Trigonal CdHg4Se2Te3 from first principles

The starting structure is that of HgTe (F-43m), with 2/5 of the Te replaced by Se and 1/5 of the Hg replaced by Cd in one ordered arrangement.

We optimised the atoms and lattice with plane-wave r2SCAN in VASP, keeping the symmetry. For comparison we relaxed it with PBEsol (VASP) and the machine-learned potential MACE-MPA-0.

Computing times, on virtual CPUs of a shared Intel Xeon server
Method | k-points | One run
r2SCAN (VASP) | 6×6×6 | 5.1 min on 2 CPUs
PBEsol (VASP) | 6×6×6 | 4.5 min on 1 CPU
TASK (VASP) | 6×6×6 | 4.5 min on 2 CPUs
HSE06 (VASP) | 4×4×4 | 16 min on 16 CPUs
HSE12s (VASP) | 4×4×4 | 19 min on 16 CPUs
MACE-MPA-0 | n/a | under 1 s on 1 CPU
One run is the wall time to compute the 10-atom cell from scratch, at fixed geometry with those k-points, plus any analysis of its bands, orbitals and charges, which differs between methods.

The crystal is trigonal (R3m). Its primitive cell in POSCAR format:
CdHg4Se2Te3
1.0
2.2727 3.9364 0
-2.2727 3.9364 0
0 -2.6243 18.509
Se Cd Te Hg
2 1 3 4
Direct
0.9519 0.9519 0.8556
0.3475 0.3475 0.0426
0.7985 0.7985 0.3954
0.1501 0.1501 0.4502
0.553 0.553 0.659
0.7475 0.7475 0.2424
0.0004 0.0004 0.0012
0.3957 0.3957 0.187
0.2011 0.2011 0.6034
0.6044 0.6044 0.8131

Cd has 4 Te at 2.81 to 2.83 Å.

At 0 K, PBEsol finds no imaginary vibration at the zone centre.

Formation energy (eV/atom): r2SCAN gives −0.271, PBEsol gives −0.198, MACE-MPA-0 gives −0.251
Volume per atom (Å³): r2SCAN gives 33.12, PBEsol gives 32.25, MACE-MPA-0 gives 34.62
Bulk modulus (GPa): PBEsol gives 45, MACE-MPA-0 gives 37
Shear modulus (GPa): PBEsol gives 14, MACE-MPA-0 gives 13
Debye temperature from elasticity (K): PBEsol gives 143, MACE-MPA-0 gives 142
Highest TO phonon at Γ (cm⁻¹): PBEsol gives 167, MACE-MPA-0 gives 156

It has no band gap in r2SCAN.